Relaxed structures: Ag3PTe4

The amount of Br in Ag3PTe4 was varied, by putting it in place of one Te atom (site 3 of 3) in cells of 32 and 16 atoms. In each cell the atoms and the lattice relaxed.

Br substituting for Te (site 3 of 3) in Ag3PTe4 (Pmn21), 6.25% Br, relaxed in r2SCAN:
32
Lattice="-0.0314 7.5689 7.2068 -0.1285 -7.6833 7.3268 8.6849 0.0012 7.1683" pbc="T T T"
Ag 1.784 -2.188 4.048
Te -0.013 -6.166 6.438
Te 4.248 0.954 6.487
Te 2.228 -2.582 6.72
Ag 2.463 -5.257 7.461
P 4.277 -1.329 7.451
Ag 2.07 2.366 7.51
Ag 6.422 2.257 7.568
Te 4.118 5.82 9.784
Te 4.32 -1.227 9.935
Br 2.789 -5.02 10.124
Te 8.357 -0.923 10.081
Te -0.09 -1.081 10.214
Te 1.841 2.666 10.264
Te 6.639 2.707 10.274
Ag 4.249 1.429 10.673
P 8.601 1.357 11.038
Ag 4.557 -7.061 11.109
Ag 2.146 -2.497 11.072
P -0.041 1.249 11.127
Ag 6.403 -2.588 11.168
Ag 6.489 5.472 11.182
Te 4.308 0.704 13.527
Te 8.447 1.355 13.527
Te 2.093 -2.711 13.809
Te 6.23 -2.768 13.907
Te 6.262 4.977 13.882
Ag 8.521 -1.21 14.549
Ag 8.621 6.477 14.463
P 4.168 -1.535 14.617
Ag 6.153 2.286 14.816
Te 6.512 2.319 17.548

Br substituting for Te (site 3 of 3) in Ag3PTe4 (Pmn21), 6.25% Br, relaxed in PBEsol:
32
Lattice="0.0138 7.4264 7.094 -0.138 -7.5766 7.251 8.5206 0.0154 7.0949" pbc="T T T"
P 0 1.38 3.829
Ag 1.685 -2.116 4.12
Te 0.033 -5.995 6.384
Te 4.207 0.974 6.428
Te 2.195 -2.618 6.7
Ag 2.554 -5.261 7.33
P 4.212 -1.302 7.403
Ag 2.069 2.39 7.367
Ag 6.346 2.199 7.563
Te 3.992 5.572 9.65
Te 4.256 -1.174 9.886
Br 2.771 -4.994 9.97
Te 8.184 -0.883 9.974
Te 1.752 2.704 10.07
Te 6.486 2.71 10.225
Ag 4.101 1.476 10.48
Ag 2.117 -2.504 10.886
P -0.052 1.198 10.947
Ag 4.409 -7.115 11.037
Ag 6.3 -2.592 11.032
Ag 6.331 5.422 11.036
Te 4.418 0.659 13.232
Te 8.335 1.296 13.424
Te 2.025 -2.655 13.587
Te 6.169 -2.816 13.74
Te 6.264 4.915 13.711
Ag 8.508 6.47 14.306
P 4.123 -1.534 14.414
Ag 8.365 -1.256 14.362
Ag 6.085 2.309 14.633
Te 8.421 -1.128 17.141
Te 6.27 2.211 17.344

Br substituting for Te (site 3 of 3) in Ag3PTe4 (Pmn21), 6.25% Br, relaxed in HSE06:
32
Lattice="-0.0131 7.626 7.2379 -0.1202 -7.7046 7.3195 8.7892 0.0245 7.1973" pbc="T T T"
Ag 1.916 -2.279 3.913
Te -0.005 -6.224 6.405
Te 4.322 0.975 6.515
Te 2.294 -2.508 6.657
P 4.351 -1.323 7.417
Ag 2.412 -5.167 7.469
Ag 2.117 2.393 7.495
Te 4.282 6.039 9.849
Te 4.425 -1.289 9.892
Br 2.638 -4.967 10.158
Te 8.485 -0.944 10.166
Te -0.059 -1.044 10.269
Te 1.885 2.604 10.283
Te 6.625 2.589 10.278
Ag 4.239 1.271 10.896
P 8.629 1.351 11.039
Ag 4.475 -6.821 11.073
Ag 2.217 -2.409 11.137
Ag 6.666 5.291 11.13
Ag 6.488 -2.594 11.226
P -0.042 1.279 11.152
Te 8.593 1.399 13.509
Te 4.36 0.798 13.717
Te 2.197 -2.635 13.89
Te 6.349 5.058 13.883
Te 6.318 -2.675 13.974
Ag 8.663 -1.127 14.644
Ag 8.717 6.543 14.581
P 4.255 -1.476 14.691
Ag 6.407 -5.387 14.842
Ag 6.352 2.376 14.829
Te 6.668 2.4 17.573

Br substituting for Te (site 3 of 3) in Ag3PTe4 (Pmn21), 12.5% Br, relaxed in r2SCAN:
16
Lattice="0.2084 0.0735 -7.2451 -0.1998 -7.7843 0.0753 -8.7111 -0.2449 0.2621" pbc="T T T"
Ag -6.311 -5.335 -6.991
Ag 0.086 -1.155 -6.985
P -4.227 -1.454 -6.936
Ag -2.329 -5.488 -6.722
Te -4.288 -1.313 -4.435
Br -6.265 -4.929 -4.277
Te -0.201 -1.072 -4.182
Te -1.932 -5.219 -4.016
Ag -4.285 -6.519 -3.483
Ag -6.501 -2.405 -3.232
Ag -2.242 -2.616 -3.081
P -8.707 -6.818 -2.94
Te -4.509 -7.032 -0.68
Te -0.192 -6.436 -0.704
Te -6.487 -2.731 -0.506
Te -2.406 -2.84 -0.355

Br substituting for Te (site 3 of 3) in Ag3PTe4 (Pmn21), 12.5% Br, relaxed in PBEsol:
16
Lattice="0.2061 0.0632 -7.1638 -0.195 -7.6764 0.0646 -8.5648 -0.2396 0.2603" pbc="T T T"
Ag -6.251 -5.243 -6.897
P -4.16 -1.419 -6.862
Ag 0.088 -1.156 -6.92
Ag -2.265 -5.366 -6.649
Te -4.183 -1.332 -4.356
Br -6.161 -4.878 -4.234
Te -0.186 -1.075 -4.174
Te -1.948 -5.18 -3.971
Ag -4.257 -6.483 -3.388
Ag -6.384 -2.39 -3.217
Ag -2.146 -2.62 -3.061
P -8.505 -6.701 -2.941
Te -4.442 -6.855 -0.658
Te -0.198 -6.356 -0.694
Te -6.418 -2.695 -0.532
Te -2.334 -2.796 -0.376

Br substituting for Te (site 3 of 3) in Ag3PTe4 (Pmn21), 12.5% Br, relaxed in HSE06:
16
Lattice="0.1779 0.0667 -7.2681 -0.1551 -7.6874 0.0697 -8.9489 -0.1859 0.2198" pbc="T T T"
Ag -6.523 -5.174 -7.001
P -4.326 -1.379 -7.003
Ag 0.045 -1.097 -6.981
Ag -2.28 -5.362 -6.813
Te -4.354 -1.355 -4.517
Br -6.428 -4.917 -4.273
Te -0.139 -1.1 -4.167
Te -2.101 -5.26 -4.068
Ag -4.497 -6.535 -3.379
P -0.129 -6.477 -3.252
Ag -6.627 -2.343 -3.282
Ag -2.264 -2.636 -3.204
Te -0.136 -6.313 -0.779
Te -4.596 -6.827 -0.6
Te -6.581 -2.564 -0.523
Te -2.478 -2.707 -0.442
